Relaxed structures from a DFT study of Pt on Sn's site in SnO2 (P42/mnm); neutral

They can include metastable forms, forms that only their symmetry keeps from distorting, and reference structures, such as a clean host or a free molecule. Many lattices were held, and may come from another functional.

A supercell with the defect (48 O, 1 Pt and 23 Sn atoms), relaxed in r2SCAN:
72
Lattice="9.5296 0 0 0 9.5296 0 0 0 9.6208" pbc="T T T"
Pt 0 0 0
Sn 4.765 0 0
O 1.431 1.431 0
O 6.217 1.459 0
O 3.291 3.291 0
O 8.07 3.312 0
Sn 0 4.765 0
Sn 4.765 4.765 0
O 1.459 6.217 0
O 6.238 6.238 0
O 3.313 8.07 0
O 8.098 8.098 0
O 3.839 0.924 1.604
O 8.625 0.904 1.577
Sn 2.366 2.366 1.604
Sn 7.157 2.372 1.593
O 0.924 3.839 1.604
O 5.693 3.837 1.598
O 3.837 5.692 1.598
O 8.605 5.69 1.604
Sn 2.373 7.157 1.593
Sn 7.163 7.163 1.604
O 0.905 8.625 1.577
O 5.69 8.605 1.604
Sn 0 0 3.204
Sn 4.765 0 3.205
O 6.238 1.446 3.201
O 1.457 1.458 3.217
O 3.307 3.307 3.2
O 8.083 3.291 3.201
Sn 0 4.765 3.205
Sn 4.765 4.765 3.202
O 1.446 6.239 3.201
O 6.222 6.222 3.2
O 3.291 8.083 3.201
O 8.071 8.072 3.217
O 3.851 0.934 4.81
O 8.605 0.924 4.811
Sn 2.39 2.39 4.81
Sn 7.149 2.38 4.811
O 5.691 3.838 4.811
O 0.934 3.852 4.811
O 3.838 5.691 4.81
O 8.595 5.678 4.81
Sn 2.38 7.149 4.81
Sn 7.139 7.139 4.81
O 0.924 8.605 4.81
O 5.678 8.595 4.811
Sn 0 0 6.417
Sn 4.765 0 6.416
O 6.239 1.446 6.42
O 1.458 1.457 6.404
O 3.307 3.307 6.421
O 8.084 3.291 6.42
Sn 0 4.765 6.416
Sn 4.765 4.765 6.419
O 1.446 6.238 6.42
O 6.222 6.222 6.421
O 3.291 8.083 6.42
O 8.072 8.071 6.404
O 3.839 0.924 8.017
O 8.625 0.905 8.044
Sn 2.366 2.366 8.017
Sn 7.157 2.373 8.028
O 0.924 3.839 8.017
O 5.693 3.837 8.022
O 3.837 5.693 8.022
O 8.605 5.69 8.017
Sn 2.372 7.157 8.027
Sn 7.163 7.163 8.017
O 0.904 8.625 8.044
O 5.69 8.605 8.017

A supercell with the defect (128 O, 1 Pt and 63 Sn atoms), relaxed in r2SCAN:
192
Lattice="-9.5296 -9.5296 0 9.5296 -9.5296 0 0 -9.5296 12.8278" pbc="T T T"
O -1.461 -15.744 0
Sn 0.001 -14.294 0
O -3.307 -12.837 0
O 1.457 -12.836 0
O -6.215 -10.989 0
O -1.457 -10.986 0
O 3.306 -10.986 0
Sn -4.765 -9.528 0
Sn 0 -9.53 0
Sn 4.765 -9.531 0
O -8.098 -8.099 0
O -3.306 -8.073 0
O 1.457 -8.073 0
O 6.215 -8.07 0
O -6.238 -6.238 0
O -1.457 -6.223 0
O 3.307 -6.222 0
Sn -4.765 -4.765 0
Sn -0.001 -4.765 0
Sn 4.765 -4.765 0
O -3.291 -3.292 0
O 1.461 -3.315 0
O -1.432 -1.431 0
Pt 0 0 0
O -0.905 -18.153 1.575
Sn -2.374 -16.685 1.593
Sn 2.367 -16.692 1.604
O -3.837 -15.223 1.603
O 0.925 -15.22 1.603
O -5.693 -13.366 1.603
O -0.924 -13.368 1.604
O 3.841 -13.369 1.599
Sn -7.156 -11.903 1.593
Sn -2.382 -11.912 1.603
Sn 2.382 -11.911 1.604
Sn 7.163 -11.896 1.604
O -3.839 -10.454 1.604
O 0.925 -10.455 1.604
O 5.69 -10.455 1.603
O -8.624 -10.435 1.575
O -5.69 -8.604 1.603
O -0.924 -8.604 1.604
O 3.84 -8.605 1.604
Sn -2.382 -7.148 1.604
Sn 2.382 -7.147 1.603
O -3.84 -5.69 1.599
O 0.924 -5.691 1.604
O -0.924 -3.839 1.603
Sn 0 -19.059 3.2
O -3.291 -17.614 3.199
O 1.457 -17.603 3.215
O -1.446 -15.767 3.199
O 3.306 -15.753 3.202
Sn -4.765 -14.294 3.202
Sn 0.002 -14.296 3.206
Sn 4.765 -14.294 3.205
O -8.084 -12.821 3.199
O -3.307 -12.837 3.206
O 1.459 -12.838 3.207
O 6.224 -12.836 3.202
O -6.238 -10.975 3.199
O -1.457 -10.986 3.207
O 3.308 -10.987 3.207
O 8.073 -10.986 3.215
Sn -4.766 -9.528 3.206
Sn 0 -9.53 3.208
Sn 4.766 -9.531 3.206
O -3.308 -8.072 3.207
O 1.457 -8.073 3.207
O -1.459 -6.221 3.207
O 3.307 -6.222 3.206
Sn -0.001 -4.763 3.206
O 0.924 -19.984 4.806
O -0.924 -18.134 4.806
O 3.842 -18.132 4.811
Sn -2.381 -16.678 4.807
Sn 2.386 -16.673 4.811
O -3.839 -15.221 4.806
O 0.927 -15.218 4.811
O 5.689 -15.22 4.811
O -5.691 -13.368 4.806
O -0.927 -13.373 4.808
O 3.84 -13.369 4.811
O 8.603 -13.371 4.811
Sn -7.149 -11.91 4.807
Sn -2.382 -11.912 4.809
Sn 2.383 -11.912 4.812
Sn 7.144 -11.916 4.811
O -3.844 -10.458 4.808
O 0.925 -10.455 4.812
O 5.688 -10.457 4.811
O -0.925 -8.604 4.812
O 3.844 -8.601 4.808
Sn -2.383 -7.147 4.812
Sn 2.382 -7.147 4.809
O 0.927 -5.686 4.808
O -1.459 -20.517 6.414
Sn 0 -19.059 6.411
O -3.306 -17.603 6.412
O 1.459 -17.601 6.414
O -1.457 -15.752 6.412
O -6.221 -15.75 6.411
O 3.308 -15.75 6.417
Sn -4.765 -14.294 6.411
Sn 0 -14.294 6.414
Sn 4.765 -14.294 6.417
O -8.073 -12.836 6.412
O -3.308 -12.839 6.411
O 1.457 -12.836 6.416
O 6.221 -12.839 6.416
O -6.224 -10.985 6.412
O -1.459 -10.987 6.414
O 3.306 -10.986 6.416
Sn -4.765 -9.53 6.414
Sn 0 -9.53 6.417
Sn 4.765 -9.53 6.414
O -3.306 -8.074 6.416
O 1.459 -8.072 6.414
O -1.457 -6.223 6.416
Sn 0 -4.765 6.414
O -0.927 -22.902 8.02
Sn -2.382 -21.441 8.018
Sn 2.383 -21.442 8.016
O -3.844 -19.987 8.02
O 0.925 -19.985 8.015
O -5.687 -18.132 8.016
O -0.925 -18.133 8.015
O 3.844 -18.131 8.019
Sn -7.144 -16.673 8.017
Sn -2.383 -16.676 8.016
Sn 2.382 -16.677 8.018
Sn 7.149 -16.678 8.021
O -8.603 -15.218 8.016
O -3.84 -15.219 8.017
O 0.927 -15.216 8.02
O 5.691 -15.221 8.022
O -5.689 -13.369 8.016
O -0.927 -13.371 8.016
O 3.839 -13.367 8.022
Sn -2.386 -11.916 8.017
Sn 2.381 -11.91 8.021
O -3.842 -10.457 8.016
O 0.924 -10.454 8.022
O -0.924 -8.605 8.022
Sn 0.002 -23.826 9.622
O -3.307 -22.367 9.622
O 1.459 -22.368 9.62
O -1.457 -20.516 9.621
O 3.308 -20.517 9.62
Sn -4.766 -19.058 9.622
Sn 0 -19.059 9.619
Sn 4.766 -19.061 9.622
O -8.072 -17.603 9.613
O -3.308 -17.601 9.62
O 1.457 -17.603 9.62
O 6.238 -17.614 9.629
O -6.224 -15.753 9.626
O -1.459 -15.751 9.62
O 3.307 -15.751 9.622
O 8.084 -15.767 9.629
Sn -4.765 -14.294 9.622
Sn -0.002 -14.293 9.622
Sn 4.765 -14.294 9.626
O -3.306 -12.836 9.626
O 1.446 -12.822 9.629
O -1.457 -10.986 9.613
O 3.291 -10.975 9.629
Sn 0 -9.53 9.628
O 0.925 -24.75 11.225
O -0.924 -22.898 11.224
O 3.84 -22.899 11.229
Sn -2.382 -21.441 11.225
Sn 2.382 -21.441 11.224
O -3.839 -19.984 11.224
O 0.924 -19.985 11.224
O 5.69 -19.984 11.225
O -5.69 -18.134 11.225
O -0.925 -18.134 11.223
O 3.839 -18.134 11.224
Sn -7.163 -16.692 11.224
Sn -2.382 -16.677 11.224
Sn 2.382 -16.677 11.225
Sn 7.156 -16.685 11.235
O -3.841 -15.219 11.229
O 0.924 -15.22 11.224
O 5.693 -15.223 11.225
O -0.925 -13.368 11.225
O 3.837 -13.365 11.225
Sn -2.367 -11.896 11.224
Sn 2.374 -11.903 11.235
O 8.624 -18.154 11.253
O 0.905 -10.435 11.253

A supercell with the defect (48 O, 1 Pt and 23 Sn atoms), relaxed in HSE06:
72
Lattice="9.5124 0 0 0 9.5124 0 0 0 9.5805" pbc="T T T"
Pt 0 0 0
Sn 4.756 0 0
O 1.424 1.423 0
O 6.206 1.458 0
O 3.282 3.282 0
O 8.054 3.306 0
Sn 0 4.756 0
Sn 4.756 4.756 0
O 1.458 6.206 0
O 6.23 6.23 0
O 3.306 8.054 0
O 8.089 8.089 0
O 3.832 0.92 1.597
O 8.613 0.899 1.563
Sn 2.36 2.36 1.596
Sn 7.145 2.367 1.587
O 0.92 3.832 1.597
O 5.681 3.831 1.591
O 3.831 5.681 1.591
O 8.592 5.681 1.597
Sn 2.367 7.145 1.586
Sn 7.152 7.152 1.596
O 0.9 8.613 1.564
O 5.68 8.592 1.597
Sn 0 0 3.189
Sn 4.756 0 3.192
O 6.228 1.445 3.187
O 1.456 1.456 3.203
O 3.3 3.3 3.186
O 8.068 3.284 3.187
Sn 0 4.756 3.192
Sn 4.756 4.756 3.188
O 1.445 6.228 3.187
O 6.213 6.213 3.186
O 3.284 8.068 3.187
O 8.056 8.057 3.203
O 3.845 0.931 4.79
O 8.591 0.921 4.79
Sn 2.386 2.386 4.79
Sn 7.136 2.376 4.79
O 0.931 3.845 4.79
O 5.68 3.832 4.791
O 3.832 5.68 4.79
O 8.581 5.667 4.79
Sn 2.376 7.136 4.79
Sn 7.126 7.126 4.79
O 0.921 8.591 4.79
O 5.667 8.581 4.79
Sn 0 0 6.392
Sn 4.756 0 6.389
O 6.228 1.445 6.394
O 1.456 1.456 6.378
O 3.3 3.3 6.395
O 8.068 3.284 6.394
Sn 0 4.756 6.389
Sn 4.756 4.756 6.392
O 1.445 6.228 6.393
O 6.213 6.213 6.395
O 3.284 8.068 6.393
O 8.057 8.056 6.378
O 3.832 0.92 7.984
O 8.613 0.9 8.017
Sn 2.36 2.36 7.985
Sn 7.145 2.367 7.994
O 0.92 3.832 7.984
O 5.681 3.831 7.989
O 3.831 5.681 7.989
O 8.592 5.681 7.984
Sn 2.367 7.145 7.994
Sn 7.152 7.152 7.985
O 0.899 8.613 8.017
O 5.681 8.592 7.984

A supercell with the defect (48 O, 1 Pt and 23 Sn atoms), relaxed in PBEsol:
72
Lattice="9.5435 0 0 0 9.5435 0 0 0 9.6478" pbc="T T T"
Pt 0 0 0
Sn 4.772 0 0
O 1.425 1.425 0
O 6.226 1.464 0
O 3.29 3.29 0
O 8.079 3.318 0
Sn 0 4.772 0
Sn 4.772 4.772 0
O 1.464 6.226 0
O 6.253 6.253 0
O 3.318 8.079 0
O 8.118 8.118 0
O 3.846 0.923 1.608
O 8.645 0.899 1.569
Sn 2.366 2.366 1.607
Sn 7.17 2.373 1.597
O 0.923 3.847 1.608
O 5.7 3.843 1.602
O 3.844 5.7 1.602
O 8.62 5.697 1.608
Sn 2.373 7.17 1.596
Sn 7.178 7.178 1.607
O 0.899 8.644 1.569
O 5.697 8.62 1.608
Sn 0 0 3.211
Sn 4.772 0 3.214
O 6.253 1.447 3.209
O 1.461 1.462 3.227
O 3.31 3.31 3.206
O 8.097 3.29 3.209
Sn 0 4.772 3.214
Sn 4.772 4.771 3.21
O 6.234 6.233 3.206
O 1.446 6.254 3.209
O 3.289 8.097 3.209
O 8.081 8.082 3.227
O 3.862 0.937 4.824
O 8.62 0.924 4.824
Sn 2.396 2.396 4.824
Sn 7.16 2.383 4.824
O 5.698 3.845 4.824
O 0.937 3.862 4.824
O 3.845 5.698 4.823
O 8.607 5.681 4.824
Sn 7.148 7.148 4.824
Sn 2.383 7.16 4.824
O 0.924 8.62 4.824
O 5.681 8.607 4.824
Sn 0 0 6.437
Sn 4.772 0 6.434
O 6.254 1.446 6.439
O 1.462 1.461 6.42
O 3.31 3.31 6.442
O 8.097 3.289 6.439
Sn 0 4.772 6.434
Sn 4.771 4.772 6.438
O 6.233 6.234 6.442
O 1.447 6.253 6.439
O 3.29 8.097 6.439
O 8.082 8.081 6.42
O 3.847 0.923 8.04
Sn 2.366 2.366 8.041
O 0.923 3.846 8.04
O 5.7 3.844 8.046
O 3.843 5.7 8.046
O 8.62 5.697 8.04
Sn 7.178 7.178 8.041
O 5.697 8.62 8.04
O 8.644 0.899 8.079
Sn 7.17 2.373 8.052
Sn 2.373 7.17 8.051
O 0.899 8.645 8.079
